Computed properties of TaHf2Mo3Al2 (C2)

TaHf2Mo3Al2 was derived from TaNb2Mo3Al2 (C2; itself made from Nb3Mo3Al2 by substitution) by replacing Nb by Hf.

Structure relaxed by r2SCAN in a DFT program. Relaxed separately: the hybrid HSE06, PBEsol and the machine-learned potential SevenNet-l3i5.

Computing times, on virtual CPUs of a shared Intel Xeon server
Method | k-points | One run
r2SCAN | 8×8×8 | 3.7 min on 2 CPUs
PBEsol | 8×8×8 | 2.5 min on 2 CPUs
r2SCAN+D3(BJ)-ATM | 8×8×8 | 2.5 min on 2 CPUs
HSE06 | 7×7×7 | 4.2 min on 8 CPUs
SevenNet-l3i5 | n/a | under 1 s on 1 CPU
One run is the wall time to compute the 8-atom cell from scratch, at fixed geometry with those k-points, plus any analysis of its bands, orbitals and charges, which differs between methods.

HSE06 tends to make a metal's bands too wide and its moments too large, so a GGA is often nearer to measurement. The density of states is a broadened average over interpolated bands, and can be 20% or more from the value at the Fermi level itself.

The crystal is monoclinic (C2). Its primitive cell in extended XYZ format, in Å:
8
Lattice="3.6308 -3.6605 -0.0015 3.6308 3.6605 -0.0015 -0.0319 0 5.1468" pbc="T T T"
Al 5.478 -0.001 3.884
Al 1.752 -0.001 1.26
Hf 4.568 -0.949 1.258
Hf 2.662 -0.949 3.886
Mo 3.631 1.802 -0.002
Mo 6.314 0.921 1.322
Mo 0.916 0.921 3.822
Ta 3.615 1.916 2.572

Property | r2SCAN | HSE06 | PBEsol | SevenNet-l3i5
Formation energy (eV/atom) | −0.171 | −0.137 | −0.149 | −0.263
Volume per atom (Å³) | 17.10 | 17.08 | 16.76 | 17.34
Bulk modulus (GPa) | n/a | n/a | 175 | 164
Density of states at E_F (states/eV per atom) | 1.02 | 0.63 | 1.09 | n/a
Shear modulus (GPa) | n/a | n/a | 58 | 64
Debye temperature from elasticity (K) | n/a | n/a | 302 | 319
Highest phonon at Γ (cm⁻¹) | n/a | n/a | 314 | 337

It has no band gap in r2SCAN, and the states at the Fermi level are mainly Mo d and Hf d. It has none in HSE06 either.

At 0 K, r2SCAN finds an imaginary vibration in a supercell of 64 atoms, which may only come from too few k-points, though PBEsol finds no imaginary vibration in a supercell of 64 atoms.